Relaxed structures: Mg5Bi

Films of Mg5Bi with (10-10) faces were cut to different thicknesses. Each has the bulk's composition, and bare surfaces. Indices refer to the conventional cell of the ordered crystal (P-62m). On the hexagonal axes of the simpler crystal in which Mg and Bi aren't told apart, (10-10) is of the type {11-20}. The in-plane lattice was held at the bulk's, and all atoms relaxed.

Mg5Bi (P-62m), relaxed in r2SCAN (VASP):
{"group": "P-62m", "cell": {"a": 5.565, "c": 5.33}, "sites": [["Bi", "1a", 0, 0, 0], ["Mg", "2c", "1/3", "2/3", 0], ["Mg", "3g", 0, 0.3395, 0.5]]}

Mg5Bi (P-62m), relaxed in PBEsol (VASP):
{"group": "P-62m", "cell": {"a": 5.56, "c": 5.33}, "sites": [["Bi", "1a", 0, 0, 0], ["Mg", "2c", "1/3", "2/3", 0], ["Mg", "3g", 0, 0.3397, 0.5]]}

The (10-10) surface of Mg5Bi (P-62m), 4.8 Å film, relaxed in r2SCAN (VASP):
6
Lattice="5.5642 0 0 0 5.3313 0 0 0 16.2528" pbc="T T F"
Mg 5.472 0 6.54
Mg 3.875 2.666 6.588
Bi 2.614 0 8.126
Mg 0.948 2.666 8.126
Mg 5.472 0 9.712
Mg 3.875 2.666 9.665

The (10-10) surface of Mg5Bi (P-62m), 4.8 Å film, relaxed in PBEsol (VASP):
6
Lattice="5.5594 0 0 0 5.3303 0 0 0 16.2528" pbc="T T F"
Mg 5.482 0 6.532
Mg 3.854 2.665 6.591
Bi 2.621 0 8.126
Mg 0.946 2.665 8.126
Mg 5.482 0 9.72
Mg 3.854 2.665 9.661

The (10-10) surface of Mg5Bi (P-62m), 9.6 Å film, relaxed in r2SCAN (VASP):
12
Lattice="5.5642 0 0 0 5.3313 0 0 0 21.049" pbc="T T F"
Mg 5.488 0 6.556
Mg 3.883 2.666 6.654
Bi 2.686 0 8.023
Mg 0.929 2.666 8.135
Mg 5.526 0 9.752
Mg 3.745 2.666 9.767
Mg 2.744 0 11.297
Mg 0.963 2.666 11.282
Mg 3.711 2.666 12.914
Bi 5.469 0 13.026
Mg 1.101 2.666 14.395
Mg 2.706 0 14.493

The (10-10) surface of Mg5Bi (P-62m), 9.6 Å film, relaxed in PBEsol (VASP):
12
Lattice="5.5594 0 0 0 5.3303 0 0 0 21.049" pbc="T T F"
Mg 5.493 0 6.517
Mg 3.843 2.665 6.645
Bi 2.696 0 8.13
Mg 0.927 2.665 8.091
Mg 5.525 0 9.714
Mg 3.754 2.665 9.77
Mg 2.745 0 11.335
Mg 0.974 2.665 11.279
Bi 5.476 0 12.919
Mg 3.707 2.665 12.958
Mg 1.063 2.665 14.404
Mg 2.714 0 14.532

The (10-10) surface of Mg5Bi (P-62m), 14.4 Å film, relaxed in r2SCAN (VASP):
18
Lattice="5.5642 0 0 0 5.3313 0 0 0 25.8453" pbc="T T F"
Mg 5.451 0 6.522
Mg 3.84 2.666 6.652
Bi 2.615 0 7.955
Mg 0.92 2.666 8.118
Mg 5.542 0 9.707
Mg 3.76 2.666 9.779
Mg 2.806 0 11.262
Mg 0.989 2.666 11.281
Bi 0.096 0 12.923
Mg 3.7 2.666 12.923
Mg 2.806 0 14.583
Mg 0.989 2.666 14.564
Mg 5.542 0 16.138
Mg 3.76 2.666 16.066
Mg 0.92 2.666 17.728
Bi 2.615 0 17.89
Mg 3.84 2.666 19.193
Mg 5.451 0 19.323

The (10-10) surface of Mg5Bi (P-62m), 14.4 Å film, relaxed in PBEsol (VASP):
18
Lattice="5.5594 0 0 0 5.3303 0 0 0 25.8453" pbc="T T F"
Mg 5.475 0 6.522
Mg 3.824 2.665 6.652
Bi 2.642 0 8.02
Mg 0.924 2.665 8.106
Mg 5.531 0 9.702
Mg 3.746 2.665 9.776
Mg 2.798 0 11.275
Mg 0.974 2.665 11.278
Bi 0.08 0 12.923
Mg 3.684 2.665 12.923
Mg 2.798 0 14.571
Mg 0.974 2.665 14.567
Mg 5.531 0 16.143
Mg 3.746 2.665 16.069
Mg 0.924 2.665 17.74
Bi 2.642 0 17.825
Mg 3.824 2.665 19.194
Mg 5.475 0 19.323

The (10-10) surface of Mg5Bi (P-62m), 19.2 Å film, relaxed in r2SCAN (VASP):
24
Lattice="5.5642 0 0 0 5.3313 0 0 0 30.6415" pbc="T T F"
Mg 5.427 0 6.572
Mg 3.815 2.666 6.678
Bi 2.607 0 8.083
Mg 0.905 2.666 8.144
Mg 5.517 0 9.719
Mg 3.738 2.666 9.799
Mg 2.798 0 11.301
Mg 0.977 2.666 11.319
Bi 0.076 0 12.887
Mg 3.717 2.666 12.939
Mg 2.822 0 14.526
Mg 0.986 2.666 14.555
Mg 0.04 0 16.116
Mg 3.768 2.666 16.086
Mg 0.935 2.666 17.703
Bi 2.859 0 17.754
Mg 0.015 0 19.341
Mg 3.759 2.666 19.323
Mg 0.956 2.666 20.842
Mg 2.735 0 20.922
Mg 3.687 2.666 22.498
Bi 5.389 0 22.559
Mg 1.033 2.666 23.963
Mg 2.645 0 24.07

The (10-10) surface of Mg5Bi (P-62m), 19.2 Å film, relaxed in PBEsol (VASP):
24
Lattice="5.5594 0 0 0 5.3303 0 0 0 30.6415" pbc="T T F"
Mg 5.446 0 6.572
Mg 3.796 2.665 6.681
Bi 2.628 0 8.121
Mg 0.91 2.665 8.134
Mg 5.513 0 9.718
Mg 3.732 2.665 9.804
Mg 2.796 0 11.319
Mg 0.975 2.665 11.317
Bi 0.062 0 12.871
Mg 3.709 2.665 12.946
Mg 2.811 0 14.533
Mg 0.979 2.665 14.555
Mg 0.032 0 16.108
Mg 3.759 2.665 16.087
Mg 0.929 2.665 17.696
Bi 2.842 0 17.771
Mg 0.016 0 19.322
Mg 3.755 2.665 19.325
Mg 0.953 2.665 20.837
Mg 2.734 0 20.924
Bi 5.407 0 22.521
Mg 3.69 2.665 22.507
Mg 1.016 2.665 23.961
Mg 2.666 0 24.069
